Crystal record: K2OsO2Br3Cl (Fmm2)

K2OsO2Br3Cl was built from K2OsO2Cl4 (I4/mmm) by replacing 75% of the Cl by Br in an ordered pattern.

How was it computed?
Our DFT code relaxed the cell in HSE06, with our DFT code's soft PAW datasets, plane waves to 420 eV, Gaussian smearing of 0.02 eV. A copy was also relaxed with r2SCAN (our DFT code) and the machine-learned potential MACE-MPA-0+D3(BJ).

Computing times, on virtual CPUs of a shared AMD EPYC server
Method | k-points | One run
HSE06 (our DFT code) | 5×5×5 | 1.9 min on 4 CPUs
r2SCAN (our DFT code) | 5×5×5 | 81 s on 1 CPU
r2SCAN+D3(BJ)-ATM (our DFT code) | 5×5×5 | 52 s on 2 CPUs
MS0 (VASP) | 5×5×5 | not given
RS-DDH (our DFT code) | 3×3×3 | 72 s on 1 CPU
MACE-MPA-0+D3(BJ) | n/a | under 1 s on 1 CPU
One run is the wall time to compute the 9-atom cell from scratch, at fixed geometry with those k-points, plus any analysis of its bands, orbitals and charges, which differs between methods. One run of RS-DDH (our DFT code) leaves out the run for its permittivity.

A machine-learned potential finds that this structure, once disturbed, distorts and gains at least 15 meV per atom. Spin-orbit coupling is left out of the properties listed below, though the crystal holds Os. The formation energy's elemental references include the Br2 molecule.

Where are the atoms?
data_K2OsO2Br3Cl
_symmetry_space_group_name_H-M 'Fmm2'
_symmetry_Int_Tables_number 42
_cell_length_a 9.057
_cell_length_b 10.408
_cell_length_c 10.642
_cell_angle_alpha 90
_cell_angle_beta 90
_cell_angle_gamma 90
loop_
_atom_site_label
_atom_site_fract_x
_atom_site_fract_y
_atom_site_fract_z
O1 0.3103 0 0.4979
Br1 0 0.2448 0.0023
Br2 0 0 0.7629
Cl1 0 0 0.2276
K1 0.25 0.25 0.2531
Os1 0 0 0.0027

What does the calculation predict?
Method | Band gap (eV) | Formation energy (eV/atom) | Volume per atom (Å³)
HSE06 | 3.18 | −1.216 | 27.86
r2SCAN | 2.08 | −1.364 | 26.47
MACE-MPA-0+D3(BJ) | n/a | −1.385 | 27.38

In HSE06 the gap is direct. The hybrid RS-DDH in our DFT code disagrees on the band gap, giving 4.59 eV. LDA in our DFT code disagrees on the volume per atom, giving 23.14 Å³.

What is known of its stability?
At 0 K, HSE06 finds a vibration that is very soft or unstable.